Relaxed structures: Si4C3Ge

One point defect at a time was put into Si4C3Ge: Si vacancy (site 4 of 8); Ge vacancy (site 2 of 2). The perfect cell has 32 atoms. Its lattice was held, and the atoms relaxed.

Si4C3Ge (Pm), relaxed in r2SCAN (VASP):
{"group": "Pm", "cell": {"a": 6.635, "b": 3.225, "c": 9.818, "beta": 108.93}, "sites": [["C", "1a", 0.2839, 0, 0.5183], ["C", "1a", 0.4817, 0, 0.9972], ["C", "1a", 0.9999, 0, 0.9777], ["C", "1b", 0.144, 0.5, 0.7541], ["C", "1b", 0.3396, 0.5, 0.2353], ["C", "1b", 0.6255, 0.5, 0.7737], ["Ge", "1a", 0.7551, 0, 0.51], ["Ge", "1b", 0.8852, 0.5, 0.2475], ["Si", "1a", 0.1097, 0, 0.6394], ["Si", "1a", 0.2899, 0, 0.1156], ["Si", "1a", 0.5609, 0, 0.6602], ["Si", "1a", 0.7934, 0, 0.0777], ["Si", "1b", 0.2302, 0.5, 0.3994], ["Si", "1b", 0.4322, 0.5, 0.8842], ["Si", "1b", 0.6258, 0.5, 0.3443], ["Si", "1b", 0.9429, 0.5, 0.8653]]}

Si4C3Ge (Pm), relaxed in PBEsol (VASP):
{"group": "Pm", "cell": {"a": 6.676, "b": 3.146, "c": 9.859, "beta": 108.57}, "sites": [["C", "1a", 0.0008, 0, 0.9778], ["C", "1a", 0.2877, 0, 0.5191], ["C", "1a", 0.4791, 0, 0], ["C", "1b", 0.146, 0.5, 0.7544], ["C", "1b", 0.3345, 0.5, 0.2351], ["C", "1b", 0.6262, 0.5, 0.776], ["Ge", "1a", 0.7602, 0, 0.514], ["Ge", "1b", 0.8899, 0.5, 0.2509], ["Si", "1a", 0.1156, 0, 0.6404], ["Si", "1a", 0.2853, 0, 0.1142], ["Si", "1a", 0.5607, 0, 0.6624], ["Si", "1a", 0.7869, 0, 0.069], ["Si", "1b", 0.2349, 0.5, 0.4017], ["Si", "1b", 0.4303, 0.5, 0.8844], ["Si", "1b", 0.6189, 0.5, 0.3378], ["Si", "1b", 0.9429, 0.5, 0.8626]]}

A neutral Si vacancy (site 4 of 8) in Si4C3Ge (Pm), 32-atom cell, relaxed in r2SCAN (VASP):
31
Lattice="0 -6.4492 0 6.6345 0 -0.047 3.2501 3.2246 9.2646" pbc="T T T"
C 3.413 -3.225 -0.02
Si 1.605 -3.225 0.747
Si 5.079 -3.225 1.068
Si 5.12 0 1.081
Ge 1.547 -5.186 2.087
Ge 1.547 -1.264 2.087
C 5.15 -4.83 2.192
C 5.15 -1.619 2.192
Si 3.551 -4.88 3.117
Si 3.551 -1.569 3.117
Si 6.453 -4.85 3.651
Si 6.453 -1.599 3.651
Ge 3.231 -3.225 4.664
C 6.462 -3.225 4.758
Ge 3.298 0 4.758
C 6.431 0 4.785
Si 7.981 -3.225 5.915
Si 7.978 0 5.894
Si 5.054 -3.225 6.076
Si 5.078 0 6.141
C 8.125 -1.598 6.951
C 8.125 1.598 6.951
C 4.995 -1.638 7.178
C 4.995 1.638 7.178
Si 3.186 -1.635 8.071
Si 3.186 1.635 8.071
Si 6.647 -1.648 8.227
Si 6.647 1.648 8.227
C 9.639 -3.225 9.012
C 9.807 0 9.033
C 6.915 -3.225 9.206

A neutral Si vacancy (site 4 of 8) in Si4C3Ge (Pm), 32-atom cell, relaxed in PBEsol (VASP):
31
Lattice="0 -6.2926 0 6.6759 0 -0.0706 3.2378 3.1463 9.3127" pbc="T T T"
C 3.448 -3.146 -0.022
C 3.616 0 -0.005
Si 1.619 -3.146 0.701
Si 5.126 -3.146 1.037
Si 5.156 0 1.021
Ge 1.519 -5.064 2.07
Ge 1.519 -1.229 2.07
C 5.199 -4.712 2.181
C 5.199 -1.58 2.181
Si 3.571 -4.753 3.044
Si 3.571 -1.54 3.044
Si 6.481 -4.727 3.656
Si 6.481 -1.566 3.656
Ge 3.241 -3.146 4.727
C 6.475 -3.146 4.777
Ge 3.273 0 4.793
C 6.439 0 4.795
Si 7.991 -3.146 5.936
Si 7.978 0 5.924
Si 5.082 -3.146 6.117
Si 5.092 0 6.167
C 8.148 -1.564 6.984
C 8.148 1.564 6.984
C 5.006 -1.591 7.217
C 5.006 1.591 7.217
Si 3.187 -1.611 8.113
Si 3.187 1.611 8.113
Si 6.656 -1.623 8.275
Si 6.656 1.623 8.275
C 9.836 0 9.048
C 9.743 -3.146 9.076

A neutral Ge vacancy (site 2 of 2) in Si4C3Ge (Pm), 32-atom cell, relaxed in r2SCAN (VASP):
31
Lattice="0 -6.4492 0 6.6345 0 -0.047 3.2501 3.2246 9.2646" pbc="T T T"
Si 1.616 0 0.693
Si 1.665 -3.225 0.778
Si 5.086 0 1.016
Si 5.039 -3.225 1.08
C 5.105 -4.854 2.148
C 5.105 -1.595 2.148
Ge 1.629 -4.885 2.372
Ge 1.629 -1.564 2.372
Si 3.665 -5.234 3.323
Si 3.665 -1.215 3.323
Si 6.384 -4.838 3.647
Si 6.384 -1.611 3.647
Ge 3.3 -3.225 4.622
C 6.383 0 4.739
C 6.435 -3.225 4.766
Si 8.145 0 5.804
Si 8.016 -3.225 5.867
Si 4.972 0 6.018
Si 5.032 -3.225 6.068
C 8.142 -1.607 6.936
C 8.142 1.607 6.936
C 4.953 -1.597 7.102
C 4.953 1.597 7.102
Si 3.184 -1.602 8.018
Si 3.184 1.602 8.018
Si 6.628 -1.595 8.117
Si 6.628 1.595 8.117
C 3.181 -3.225 9.046
C 9.827 0 9.07
C 6.652 -3.225 9.17
C 6.663 0 9.199

A neutral Ge vacancy (site 2 of 2) in Si4C3Ge (Pm), 32-atom cell, relaxed in PBEsol (VASP):
31
Lattice="0 -6.2926 0 6.6759 0 -0.0706 3.2378 3.1463 9.3127" pbc="T T T"
Si 1.669 -3.146 0.725
Si 1.639 0 0.652
Si 5.122 0 1.004
Si 5.077 -3.146 1.061
C 5.145 -4.732 2.145
C 5.145 -1.561 2.145
Ge 1.637 -4.763 2.419
Ge 1.637 -1.53 2.419
Si 3.706 -5.102 3.332
Si 3.706 -1.191 3.332
Si 6.399 -4.718 3.655
Si 6.399 -1.575 3.655
Ge 3.285 -3.146 4.659
C 6.439 -3.146 4.78
C 6.401 0 4.755
Si 8.166 0 5.79
Si 8.023 -3.146 5.877
Si 4.967 0 6.021
Si 5.041 -3.146 6.096
C 8.159 -1.563 6.949
C 8.159 1.563 6.949
C 4.955 -1.554 7.139
C 4.955 1.554 7.139
Si 3.169 -1.561 8.043
Si 3.169 1.561 8.043
Si 6.644 -1.556 8.14
Si 6.644 1.556 8.14
C 3.166 -3.146 9.1
C 9.846 0 9.095
C 6.677 -3.146 9.221
C 6.681 0 9.248
